Relaxed structures: LaCo2B2

Biaxial strain was applied to LaCo2B2 in the (001) plane. Positive strain is tensile. The atoms and the rest of the lattice relaxed, so that the only stress is the imposed one.

LaCo2B2 (I4/mmm), relaxed in BEEF-vdW (VASP):
{"group": "I4/mmm", "cell": {"a": 3.612, "c": 10.204}, "sites": [["B", "4e", 0, 0, 0.3344], ["Co", "4d", 0, 0.5, 0.25], ["La", "2a", 0, 0, 0]]}

LaCo2B2 (I4/mmm), -1% biaxial strain in the (001) plane, relaxed in r2SCAN (our DFT code):
{"group": "I4/mmm", "cell": {"a": 3.544, "c": 10.373}, "sites": [["B", "4e", 0, 0, 0.3316], ["Co", "4d", 0, 0.5, 0.25], ["La", "2a", 0, 0, 0]]}

LaCo2B2 (I4/mmm), -1% biaxial strain in the (001) plane, relaxed in PBEsol (our DFT code):
{"group": "I4/mmm", "cell": {"a": 3.522, "c": 10.219}, "sites": [["B", "4e", 0, 0, 0.3347], ["Co", "4d", 0, 0.5, 0.25], ["La", "2a", 0, 0, 0]]}

LaCo2B2 (I4/mmm), -1% biaxial strain in the (001) plane, relaxed in LDA (VASP):
{"group": "I4/mmm", "cell": {"a": 3.497, "c": 10.146}, "sites": [["B", "4e", 0, 0, 0.3345], ["Co", "4d", 0, 0.5, 0.25], ["La", "2a", 0, 0, 0]]}

LaCo2B2 (I4/mmm), -1% biaxial strain in the (001) plane, relaxed in HSE06 (our DFT code):
{"group": "I4/mmm", "cell": {"a": 3.56, "c": 10.151}, "sites": [["B", "4e", 0, 0, 0.3276], ["Co", "4d", 0, 0.5, 0.25], ["La", "2a", 0, 0, 0]]}

LaCo2B2 (I4/mmm), -2% biaxial strain in the (001) plane, relaxed in r2SCAN (our DFT code):
{"group": "I4/mmm", "cell": {"a": 3.509, "c": 10.471}, "sites": [["B", "4e", 0, 0, 0.3325], ["Co", "4d", 0, 0.5, 0.25], ["La", "2a", 0, 0, 0]]}

LaCo2B2 (I4/mmm), -2% biaxial strain in the (001) plane, relaxed in PBEsol (our DFT code):
{"group": "I4/mmm", "cell": {"a": 3.487, "c": 10.32}, "sites": [["B", "4e", 0, 0, 0.3357], ["Co", "4d", 0, 0.5, 0.25], ["La", "2a", 0, 0, 0]]}

LaCo2B2 (I4/mmm), -2% biaxial strain in the (001) plane, relaxed in LDA (VASP):
{"group": "I4/mmm", "cell": {"a": 3.462, "c": 10.25}, "sites": [["B", "4e", 0, 0, 0.3354], ["Co", "4d", 0, 0.5, 0.25], ["La", "2a", 0, 0, 0]]}

LaCo2B2 (I4/mmm), -2% biaxial strain in the (001) plane, relaxed in HSE06 (our DFT code):
{"group": "I4/mmm", "cell": {"a": 3.524, "c": 10.229}, "sites": [["B", "4e", 0, 0, 0.3286], ["Co", "4d", 0, 0.5, 0.25], ["La", "2a", 0, 0, 0]]}

LaCo2B2 (I4/mmm), -3% biaxial strain in the (001) plane, relaxed in r2SCAN (our DFT code):
{"group": "I4/mmm", "cell": {"a": 3.473, "c": 10.586}, "sites": [["B", "4e", 0, 0, 0.3337], ["Co", "4d", 0, 0.5, 0.25], ["La", "2a", 0, 0, 0]]}

LaCo2B2 (I4/mmm), -3% biaxial strain in the (001) plane, relaxed in PBEsol (our DFT code):
{"group": "I4/mmm", "cell": {"a": 3.451, "c": 10.434}, "sites": [["B", "4e", 0, 0, 0.3368], ["Co", "4d", 0, 0.5, 0.25], ["La", "2a", 0, 0, 0]]}

LaCo2B2 (I4/mmm), -3% biaxial strain in the (001) plane, relaxed in LDA (VASP):
{"group": "I4/mmm", "cell": {"a": 3.426, "c": 10.368}, "sites": [["B", "4e", 0, 0, 0.3366], ["Co", "4d", 0, 0.5, 0.25], ["La", "2a", 0, 0, 0]]}

LaCo2B2 (I4/mmm), -3% biaxial strain in the (001) plane, relaxed in BEEF-vdW (VASP):
{"group": "I4/mmm", "cell": {"a": 3.504, "c": 10.504}, "sites": [["B", "4e", 0, 0, 0.3372], ["Co", "4d", 0, 0.5, 0.25], ["La", "2a", 0, 0, 0]]}

LaCo2B2 (I4/mmm), -3% biaxial strain in the (001) plane, relaxed in HSE06 (our DFT code):
{"group": "I4/mmm", "cell": {"a": 3.488, "c": 10.312}, "sites": [["B", "4e", 0, 0, 0.3298], ["Co", "4d", 0, 0.5, 0.25], ["La", "2a", 0, 0, 0]]}

LaCo2B2 (I4/mmm), -3% biaxial strain in the (001) plane, other dimensions held, relaxed in r2SCAN (our DFT code):
{"group": "I4/mmm", "cell": {"a": 3.473, "c": 10.284}, "sites": [["B", "4e", 0, 0, 0.335], ["Co", "4d", 0, 0.5, 0.25], ["La", "2a", 0, 0, 0]]}

LaCo2B2 (I4/mmm), -3% biaxial strain in the (001) plane, other dimensions held, relaxed in PBEsol (our DFT code):
{"group": "I4/mmm", "cell": {"a": 3.451, "c": 10.128}, "sites": [["B", "4e", 0, 0, 0.3385], ["Co", "4d", 0, 0.5, 0.25], ["La", "2a", 0, 0, 0]]}

LaCo2B2 (I4/mmm), -3% biaxial strain in the (001) plane, other dimensions held, relaxed in LDA (VASP):
{"group": "I4/mmm", "cell": {"a": 3.426, "c": 10.053}, "sites": [["B", "4e", 0, 0, 0.3383], ["Co", "4d", 0, 0.5, 0.25], ["La", "2a", 0, 0, 0]]}

LaCo2B2 (I4/mmm), -3% biaxial strain in the (001) plane, other dimensions held, relaxed in HSE06 (our DFT code):
{"group": "I4/mmm", "cell": {"a": 3.488, "c": 10.077}, "sites": [["B", "4e", 0, 0, 0.3312], ["Co", "4d", 0, 0.5, 0.25], ["La", "2a", 0, 0, 0]]}
